Relaxed structures from a DFT study of a vacancy on Ga's site in Ga2O3 (C2/m); tetrahedral Ga site

They can include metastable forms, forms that only their symmetry keeps from distorting, and reference structures, such as a clean host or a free molecule. Many lattices were held, and may come from another functional.

A supercell with the defect (35 Ga and 54 O atoms, charge -3), relaxed in r2SCAN:
89
Lattice="0 9.1397 0 7.5287 4.5699 -5.651 -10.8849 0 -5.6579" pbc="T T T"
O -3.743 6.126 -9.981
O -3.742 12.152 -9.981
O -3.645 9.138 -9.906
Ga -2.707 7.52 -9.657
Ga -2.707 10.757 -9.657
O -6.043 4.571 -9.092
O 0.271 6.126 -9.096
O -6.003 7.64 -9.099
O 0.268 9.139 -9.11
O -6.002 10.641 -9.099
O 0.27 12.153 -9.096
O -2.153 7.625 -7.872
O -2.153 10.648 -7.872
O -1.956 4.566 -7.77
Ga -5.403 4.569 -7.374
Ga 0.65 6.087 -7.31
Ga -5.441 7.607 -7.349
Ga 0.683 9.139 -7.326
Ga -5.441 10.671 -7.349
Ga 0.649 12.191 -7.311
O -4.449 9.139 -7.051
O -4.423 3.046 -7.045
O 1.661 4.569 -7.012
O -4.423 6.093 -7.045
O 1.668 7.61 -7.027
O 1.668 10.669 -7.027
Ga -2.487 3.096 -6.813
Ga -2.487 6.037 -6.814
Ga -8.671 1.477 -6.65
Ga -8.673 4.57 -6.672
Ga 3.584 4.569 -6.7
Ga 3.582 7.615 -6.7
Ga -2.532 9.137 -6.716
Ga 3.581 10.662 -6.7
Ga -8.672 7.663 -6.648
O -6.737 1.59 -6.024
O -6.752 4.569 -6.038
O 5.437 4.57 -6.038
O -6.736 7.548 -6.024
O 5.446 7.653 -6.044
O -0.638 9.139 -6
O 5.446 10.626 -6.044
O -0.617 3.004 -5.944
O -0.618 6.134 -5.945
O -8.75 9.14 -5.415
O -8.835 3.062 -5.285
O -8.835 6.078 -5.285
O 3.421 6.099 -5.297
O -2.706 7.64 -5.29
O 3.407 9.139 -5.318
O -2.706 10.639 -5.29
O 3.421 12.18 -5.297
O -2.687 4.57 -5.246
Ga -6.942 3.049 -4.639
Ga -0.829 4.57 -4.591
Ga -6.942 6.089 -4.638
Ga 5.355 6.086 -4.579
Ga -0.828 7.619 -4.581
Ga -7.069 9.14 -4.573
Ga 5.34 9.14 -4.601
Ga -0.828 10.66 -4.58
Ga 5.355 12.197 -4.579
O -5.031 3.053 -4.289
O 1.1 4.569 -4.251
O -5.031 6.085 -4.288
O 1.099 7.613 -4.277
O -5.091 9.139 -4.294
O 1.099 10.665 -4.277
Ga -4.072 1.51 -4.019
Ga 2.105 3.041 -3.96
Ga -4.035 4.569 -3.997
Ga 2.105 6.098 -3.96
Ga -4.072 7.627 -4.018
Ga 2.097 9.139 -3.992
O -1.174 3.048 -3.414
O -1.174 6.091 -3.414
O -1.146 9.14 -3.402
O 2.592 9.139 -2.251
O -3.623 1.52 -2.228
O 2.536 3.037 -2.18
O -3.625 4.569 -2.214
O 2.536 6.103 -2.18
O -3.622 7.618 -2.227
Ga -0.699 3.045 -1.634
Ga -0.699 6.096 -1.634
Ga -0.674 9.141 -1.586
O 0.31 1.534 -1.419
O 0.294 4.571 -1.361
O 0.31 7.608 -1.419

A supercell with the defect (63 Ga and 96 O atoms, charge -3), relaxed in r2SCAN:
159
Lattice="0 -12.1863 0 10.8849 0 5.6579 -2.7817 -6.0931 11.3065" pbc="T T T"
O -0.289 -7.633 1.392
O -0.288 -4.554 1.392
Ga 0.652 -9.271 1.647
Ga 0.653 -2.916 1.647
Ga 0.684 -6.094 1.668
O 3.622 -10.631 2.215
O 3.605 -7.609 2.204
O 3.605 -4.578 2.204
O 3.622 -1.557 2.215
O 1.192 -9.133 3.431
O 1.178 -6.093 3.444
O 1.192 -3.053 3.431
O 1.361 -12.186 3.547
Ga 4.02 -10.67 3.997
Ga 4.051 -7.619 3.981
Ga 4.052 -4.568 3.981
Ga 4.02 -1.517 3.997
O 5.032 -12.186 4.289
O 5.038 -9.143 4.283
O 5.042 -6.093 4.277
O 5.039 -3.044 4.283
Ga 0.857 -13.658 4.508
Ga 0.858 -10.714 4.507
Ga 6.954 -12.186 4.597
Ga 6.95 -9.14 4.603
Ga 0.82 -7.633 4.588
Ga 6.952 -6.093 4.624
Ga 0.821 -4.554 4.588
Ga 6.95 -3.047 4.603
O 8.794 -12.186 5.269
O 8.808 -9.089 5.26
O 2.722 -7.608 5.293
O 8.847 -6.093 5.296
O 2.722 -4.578 5.292
O 8.808 -3.097 5.26
O 2.749 -13.747 5.359
O 2.749 -10.625 5.359
O 6.788 -10.651 6.001
O 0.66 -9.122 6.01
O 6.779 -7.599 6.008
O 0.658 -6.093 5.988
O 6.779 -4.587 6.007
O 0.66 -3.064 6.01
O 6.788 -1.535 6.001
O 0.663 -12.186 6.084
Ga 2.527 -12.186 6.711
Ga 8.698 -10.679 6.733
Ga 2.546 -9.146 6.698
Ga 8.698 -7.631 6.703
Ga 2.547 -6.093 6.686
Ga 8.698 -4.556 6.703
Ga 2.546 -3.04 6.697
Ga 8.698 -1.508 6.731
O -1.68 -10.659 7.05
O 10.482 -10.643 6.984
O -1.684 -7.623 6.997
O 4.465 -6.093 7.04
O -1.684 -4.563 6.997
O 10.482 -1.545 6.984
O -1.68 -13.713 7.05
O 4.461 -12.186 7.058
O 4.471 -9.135 7.055
O 4.471 -3.051 7.055
Ga -0.669 -15.237 7.322
Ga 5.47 -13.71 7.322
Ga -0.679 -12.186 7.344
Ga 5.47 -10.663 7.322
Ga -0.669 -9.135 7.322
Ga 5.467 -7.614 7.334
Ga -0.691 -6.093 7.288
Ga 5.467 -4.572 7.333
O 2.199 -13.715 7.89
O 8.181 -12.187 7.88
O 2.199 -10.657 7.89
O 8.219 -9.108 7.877
O 2.219 -7.617 7.853
O 8.314 -6.093 7.859
O 2.219 -4.569 7.853
O 8.219 -3.079 7.876
O -0.154 -6.093 9.02
O -0.221 -15.24 9.104
O 5.917 -13.716 9.107
O -0.24 -12.186 9.129
O 5.917 -10.657 9.108
O -0.222 -9.133 9.104
O 5.919 -7.604 9.118
O 5.919 -4.581 9.117
Ga 8.844 -12.187 9.589
Ga 8.792 -9.143 9.622
Ga 2.661 -7.623 9.638
Ga 8.782 -6.093 9.638
Ga 2.66 -4.563 9.638
Ga 8.792 -3.044 9.621
Ga 2.674 -13.709 9.657
Ga 2.674 -10.663 9.657
O 3.677 -15.232 9.932
O 9.792 -13.72 9.95
O 3.675 -12.186 9.944
O 9.792 -10.653 9.95
O 3.677 -9.141 9.932
O 9.784 -7.615 9.921
O 3.656 -6.093 9.924
O 9.784 -4.572 9.921
Ga -0.564 -16.804 10.289
Ga 5.579 -15.236 10.268
Ga -0.584 -13.728 10.28
Ga 5.596 -12.186 10.256
Ga -0.585 -10.645 10.28
Ga 5.579 -9.136 10.268
Ga -0.564 -7.569 10.288
Ga 5.56 -6.093 10.285
O 1.358 -16.679 10.94
O 1.327 -13.69 10.95
O 7.486 -12.186 10.939
O 1.327 -10.683 10.95
O 1.358 -7.695 10.94
O 7.458 -15.236 10.954
O 7.457 -9.136 10.954
O 7.453 -6.093 10.966
O -0.653 -6.094 11.522
O -0.739 -15.215 11.67
O 5.413 -13.704 11.667
O -0.743 -12.186 11.675
O 5.413 -10.668 11.667
O -0.739 -9.158 11.669
O 5.39 -7.608 11.685
O 5.39 -4.577 11.684
Ga 1.143 -15.23 12.338
Ga 7.31 -13.71 12.347
Ga 1.15 -12.187 12.347
Ga 7.31 -10.663 12.347
Ga 1.144 -9.144 12.337
Ga 7.284 -7.61 12.396
Ga 1.012 -6.094 12.393
Ga 7.285 -4.576 12.396
O 3.07 -15.211 12.671
O 3.075 -12.186 12.671
O 3.071 -9.161 12.671
O 3.004 -6.093 12.661
Ga 4.006 -16.766 12.96
Ga 4.072 -13.704 12.972
Ga 4.071 -10.668 12.972
Ga 4.006 -7.607 12.961
O 6.929 -15.221 13.521
O 6.938 -12.186 13.512
O 6.929 -9.151 13.521
O 6.956 -6.093 13.562
O 4.494 -16.753 14.731
O 4.512 -13.697 14.75
O 4.512 -10.675 14.749
O 4.494 -7.619 14.732
Ga 7.399 -15.236 15.311
Ga 7.4 -12.186 15.295
Ga 7.399 -9.136 15.31
Ga 7.433 -6.092 15.386
O 8.419 -16.741 15.519
O 8.419 -7.63 15.519
O 8.392 -13.707 15.585
O 8.391 -10.665 15.585

A supercell with the defect (35 Ga and 54 O atoms, charge -3), relaxed in HSE06:
89
Lattice="0 9.1259 0 7.529 4.563 -5.6313 -10.8985 0 -5.6559" pbc="T T T"
O -3.759 6.138 -9.983
O -3.758 12.114 -9.982
O -3.652 9.126 -9.893
Ga -2.719 7.513 -9.646
Ga -2.719 10.739 -9.646
O -6.029 4.563 -9.074
O 0.282 6.115 -9.069
O -5.994 7.631 -9.08
O 0.281 9.126 -9.087
O -5.993 10.622 -9.08
O 0.281 12.138 -9.07
O -2.179 7.615 -7.862
O -2.18 10.635 -7.862
O -1.987 4.561 -7.749
Ga -5.402 4.563 -7.359
Ga 0.663 6.081 -7.289
Ga -5.439 7.596 -7.335
Ga 0.692 9.126 -7.307
Ga -5.44 10.656 -7.335
Ga 0.662 12.172 -7.289
O -4.431 3.042 -7.035
O 1.661 4.563 -6.994
O -4.43 6.084 -7.036
O 1.669 7.602 -7.008
O -4.456 9.126 -7.036
O 1.669 10.652 -7.009
Ga -2.493 3.092 -6.806
Ga -2.492 6.031 -6.808
Ga -8.677 1.473 -6.651
Ga -8.681 4.563 -6.671
Ga 3.59 4.563 -6.687
Ga 3.586 7.606 -6.686
Ga -8.676 7.653 -6.651
Ga -2.537 9.125 -6.708
Ga 3.586 10.646 -6.686
O -6.742 1.595 -6.028
O -6.759 4.563 -6.039
O 5.439 4.564 -6.034
O -6.741 7.53 -6.027
O 5.447 7.647 -6.04
O -0.64 9.126 -6.002
O 5.447 10.606 -6.04
O -0.618 3 -5.944
O -0.619 6.126 -5.945
O -8.736 9.126 -5.421
O -8.839 3.058 -5.276
O -8.839 6.068 -5.276
O 3.426 6.09 -5.275
O -2.706 7.63 -5.273
O 3.411 9.126 -5.298
O -2.706 10.622 -5.272
O 3.426 12.161 -5.275
O -2.686 4.563 -5.221
Ga -6.947 3.045 -4.635
Ga -0.831 4.563 -4.579
Ga -6.947 6.082 -4.635
Ga 5.36 6.076 -4.56
Ga -0.826 7.606 -4.571
Ga -7.075 9.126 -4.562
Ga 5.348 9.126 -4.584
Ga -0.826 10.645 -4.571
Ga 5.361 12.176 -4.56
O -5.032 3.048 -4.29
O -5.032 6.077 -4.29
O 1.103 7.602 -4.275
O -5.09 9.126 -4.294
O 1.104 10.649 -4.275
O 1.105 4.563 -4.248
Ga -4.081 1.509 -4.019
Ga 2.1 3.037 -3.956
Ga -4.046 4.563 -3.997
Ga 2.1 6.089 -3.956
Ga -4.081 7.616 -4.019
Ga 2.092 9.126 -3.991
O -1.15 3.043 -3.404
O -1.15 6.083 -3.404
O -1.126 9.126 -3.397
O 2.58 9.126 -2.256
O -3.64 1.519 -2.232
O 2.524 3.034 -2.181
O -3.643 4.563 -2.22
O 2.524 6.092 -2.181
O -3.639 7.607 -2.232
Ga -0.687 3.039 -1.627
Ga -0.687 6.087 -1.627
Ga -0.663 9.126 -1.582
O 0.313 1.53 -1.414
O 0.297 4.563 -1.355
O 0.313 7.597 -1.414

A supercell with the defect (35 Ga and 54 O atoms, charge -3), relaxed in PBEsol:
89
Lattice="0 9.148 0 7.5225 4.574 -5.6366 -10.8866 0 -5.6577" pbc="T T T"
O -3.739 6.12 -9.968
O -3.737 12.175 -9.97
O -3.65 9.147 -9.896
Ga -2.721 7.527 -9.65
Ga -2.72 10.768 -9.648
O -6.053 4.575 -9.085
O 0.262 6.131 -9.082
O -6.012 7.648 -9.089
O 0.259 9.149 -9.095
O -6.011 10.651 -9.089
O 0.261 12.167 -9.082
O -2.151 7.631 -7.868
O -2.151 10.66 -7.868
O -1.951 4.569 -7.769
Ga -5.403 4.574 -7.37
Ga 0.657 6.093 -7.3
Ga -5.437 7.614 -7.344
Ga 0.689 9.149 -7.315
Ga -5.438 10.682 -7.344
Ga 0.655 12.205 -7.301
O -4.425 3.051 -7.04
O 1.664 4.575 -7.003
O -4.424 6.097 -7.041
O 1.67 7.619 -7.018
O -4.449 9.148 -7.047
O 1.67 10.68 -7.019
Ga -2.486 3.101 -6.811
Ga -2.484 6.04 -6.816
Ga -8.667 1.477 -6.65
Ga -8.67 4.574 -6.674
Ga 3.588 4.574 -6.693
Ga 3.584 7.623 -6.693
Ga -2.531 9.146 -6.716
Ga 3.584 10.673 -6.693
Ga -8.667 7.671 -6.649
O -6.733 1.591 -6.019
O -6.751 4.573 -6.033
O 5.44 4.574 -6.026
O -6.732 7.555 -6.018
O 5.449 7.659 -6.031
O -0.636 9.148 -5.995
O 5.449 10.637 -6.031
O -0.613 3.007 -5.937
O -0.614 6.139 -5.94
O -8.752 9.148 -5.412
O -8.835 3.064 -5.285
O -8.835 6.085 -5.285
O 3.423 6.105 -5.289
O -2.705 7.645 -5.29
O 3.408 9.148 -5.31
O -2.705 10.652 -5.29
O 3.424 12.191 -5.289
O -2.686 4.575 -5.245
Ga -6.941 3.054 -4.633
Ga -0.827 4.574 -4.585
Ga -6.941 6.096 -4.632
Ga 5.36 6.092 -4.565
Ga -0.826 7.626 -4.575
Ga -7.068 9.149 -4.572
Ga 5.338 9.149 -4.587
Ga -0.826 10.671 -4.574
Ga 5.361 12.206 -4.565
O -5.028 3.057 -4.286
O -5.028 6.091 -4.285
O 1.103 7.62 -4.273
O -5.086 9.148 -4.292
O 1.103 10.674 -4.272
O 1.104 4.573 -4.245
Ga -4.071 1.513 -4.019
Ga 2.106 3.044 -3.954
Ga -4.034 4.574 -3.996
Ga 2.106 6.103 -3.954
Ga -4.071 7.635 -4.019
Ga 2.097 9.147 -3.985
O -1.178 3.052 -3.412
O -1.177 6.098 -3.412
O -1.15 9.149 -3.403
O -3.609 1.522 -2.231
O 2.545 3.039 -2.176
O -3.611 4.574 -2.216
O 2.545 6.108 -2.176
O -3.608 7.625 -2.231
O 2.604 9.147 -2.249
Ga -0.691 3.048 -1.636
Ga -0.69 6.102 -1.636
Ga -0.669 9.149 -1.59
O 0.314 1.534 -1.422
O 0.298 4.575 -1.362
O 0.314 7.616 -1.423
